Crystal record: FeZn2O3 (C2/c)

The starting structure is that of Li2PbO3 (C2/c), with Pb replaced by Fe, and Li replaced by Zn.

VASP relaxed the atoms and the lattice in PBE+U, with PBE PAW potentials (O, Fe_pv, Zn), a 520 eV cutoff, Gaussian smearing of 0.05 eV, U = 5.3 eV on Fe d and 5×5×5 k-points along the computed cell's own vectors. r2SCAN was run once at that geometry, with no U, from the same starting spins. The spins are collinear and spin–orbit coupling is left out, so no moment has an orbital part. An atom's moment is the part within a sphere round it, so the atoms' moments needn't add up to the cell's. In a test, such moments on V to Ni lay typically 0.2 to 0.4 μB from measured ordered moments. In a test, a search of spin orders like the one below ended with antiparallel spins for three in four known antiferromagnets, and with parallel ones for seven in eight ferromagnets.

Computing times, on virtual CPUs of a shared server
Method | k-points | Work | Runs | Total CPU time
PBE+U (VASP) | 5×5×5 | 1 cell of 12 atoms, relaxed | 8 | 5.7 h
r2SCAN (VASP) | 5×5×5 | 1 cell of 12 atoms, fixed geometry | 1 | 29 min
A total includes any relaxation, mostly from another method's geometry, and further runs for band edges, spin states, other properties or references, whose cells and meshes can differ.

The PBE+U formation energy is against the pure elements, each relaxed by the same method but with no U on Fe. It includes the fitted corrections of Wang et al. (2021) that the Materials Project uses: −0.687 eV for each O and −2.256 eV for each Fe. In a test on known compounds, such values lay typically 0.05 eV per atom from measured enthalpies, and over 0.18 in one case of ten. It doesn't show whether the crystal is stable against other compounds.

Property | Method and value
Net spin moment of the 12-atom cell | PBE+U gives 0.00 μB, r2SCAN gives 0.00 μB
Formation energy | PBE+U gives −1.577 eV/atom
Volume | PBE+U gives 10.35 Å³ per atom

In PBE+U the state given has antiparallel spins that cancel, and a gap at the computed k-points. Its spins started with sizes of 5 μB on Fe. The crystal was first relaxed from a start with parallel spins, and two other patterns of signs were then tried at that geometry. The lower lay 9 meV per atom of Fe below the first state, so it was relaxed in its turn and is the one given. The first had parallel spins, with a net moment of 8.00 μB for this cell. So small a difference leaves the true order open. The relaxation kept the symmetry of the atoms and their starting spins. Any distortions of under 0.02 Å were then averaged out.

The crystal is monoclinic (C2/c). Its 12-atom cell in extended XYZ format, in Å:
12
Lattice="2.6763 -4.635 0.0056 2.6763 4.635 0.0056 -1.8793 0 5.0045" pbc="T T T"
O 1.338 2.317 0.003
O 0.399 -2.317 2.505
O 3.985 0.786 0.041
O 0.428 0.786 2.472
O -0.511 -0.786 4.975
O 3.045 -0.786 2.543
Fe 2.207 3.86 1.257
Fe 1.267 -3.86 3.759
Zn 1.267 2.298 3.759
Zn 2.207 -2.298 1.257
Zn 1.267 -0.762 3.759
Zn 2.207 0.762 1.257

Spin moments in μB, in the same order of atoms:
PBE+U: 0.00 0.00 0.00 0.00 0.00 0.00 3.72 −3.72 0.01 −0.01 0.01 −0.01
r2SCAN: 0.00 0.00 0.01 0.01 −0.01 −0.01 3.60 −3.60 0.01 −0.01 0.01 −0.01